Relaxed structures: Ge2Sn2SeTe3

In Ge2Sn2SeTe3, every Sn atom was replaced by Mg or Zn. Each began in the structure of Ge2Sn2SeTe3, and the atoms and the lattice relaxed within its symmetry.

Ge2Zn2SeTe3 (P4/mmm), held on the lattice of Ge2Sn2SeTe3, relaxed in PBE (VASP):
{"group": "P4/mmm", "cell": {"a": 4.329, "c": 12.345}, "sites": [["Ge", "2g", 0, 0, 0.2836], ["Se", "1b", 0, 0, 0.5], ["Te", "1a", 0, 0, 0], ["Te", "2h", 0.5, 0.5, 0.2789], ["Zn", "1c", 0.5, 0.5, 0], ["Zn", "1d", 0.5, 0.5, 0.5]]}
